Relaxed structures: YSc4N5

In YSc4N5, one N atom in 15 (site 2 of 3) was replaced by C, O or Si. All runs used one cell of 30 atoms, in which the atoms and the lattice relaxed.

C substituting for N (site 2 of 3) in YSc4N5 (R-3m), 1 in 15, spin-polarized, relaxed in PBE (Quantum ESPRESSO):
{"group": "C2/m", "cell": {"a": 5.644, "b": 9.776, "c": 13.405, "beta": 98.09}, "sites": [["C", "2d", 0, 0.5, 0.5], ["N", "4h", 0, 0.1667, 0.5], ["N", "4i", 0.1005, 0, 0.3036], ["N", "4i", 0.2032, 0.5, 0.1097], ["N", "8j", 0.1016, 0.3329, 0.3035], ["N", "8j", 0.2033, 0.1666, 0.1097], ["Sc", "4i", 0.0973, 0.5, 0.7922], ["Sc", "4i", 0.1958, 0, 0.598], ["Sc", "8j", 0.0975, 0.1667, 0.7929], ["Sc", "8j", 0.201, 0.3316, 0.598], ["Y", "2a", 0, 0, 0], ["Y", "4g", 0, 0.3334, 0]]}

O substituting for N (site 2 of 3) in YSc4N5 (R-3m), 1 in 15, relaxed in PBE (Quantum ESPRESSO):
{"group": "C2/m", "cell": {"a": 5.617, "b": 9.729, "c": 13.389, "beta": 98.05}, "sites": [["N", "4h", 0, 0.1667, 0.5], ["N", "4i", 0.1029, 0, 0.3077], ["N", "4i", 0.2042, 0.5, 0.1114], ["N", "8j", 0.1025, 0.3335, 0.3077], ["N", "8j", 0.2037, 0.1668, 0.1115], ["O", "2d", 0, 0.5, 0.5], ["Sc", "4i", 0.0978, 0.5, 0.793], ["Sc", "4i", 0.1929, 0, 0.5999], ["Sc", "8j", 0.0982, 0.1667, 0.7944], ["Sc", "8j", 0.2036, 0.3298, 0.5999], ["Y", "2a", 0, 0, 0], ["Y", "4g", 0, 0.3335, 0]]}

Si substituting for N (site 2 of 3) in YSc4N5 (R-3m), 1 in 15, spin-polarized, relaxed in PBE (Quantum ESPRESSO):
{"group": "C2/m", "cell": {"a": 5.717, "b": 9.902, "c": 13.542, "beta": 98.09}, "sites": [["N", "4h", 0, 0.1666, 0.5], ["N", "4i", 0.0985, 0, 0.2991], ["N", "4i", 0.203, 0.5, 0.1079], ["N", "8j", 0.1003, 0.3328, 0.2991], ["N", "8j", 0.2025, 0.1668, 0.108], ["Sc", "4i", 0.0978, 0.5, 0.7932], ["Sc", "4i", 0.1703, 0, 0.6052], ["Sc", "8j", 0.0993, 0.1668, 0.7981], ["Sc", "8j", 0.2175, 0.3176, 0.6051], ["Si", "2d", 0, 0.5, 0.5], ["Y", "2a", 0, 0, 0], ["Y", "4g", 0, 0.3338, 0]]}
